Relaxed structures: Li4Tl2CSe

In Li4Tl2CSe, every Se atom was replaced by S or Te. Each began in the structure of Li4Tl2CSe, and the atoms and the lattice relaxed within its symmetry.

Li4Tl2CTe (R-3m), held on the lattice of Li4Tl2CSe, relaxed in PBE (VASP):
{"group": "R-3m", "cell": {"a": 3.99, "c": 33.357}, "sites": [["C", "3b", 0, 0, 0.5], ["Li", "6c", 0, 0, 0.0852], ["Li", "6c", 0, 0, 0.3682], ["Te", "3a", 0, 0, 0], ["Tl", "6c", 0, 0, 0.2032]]}
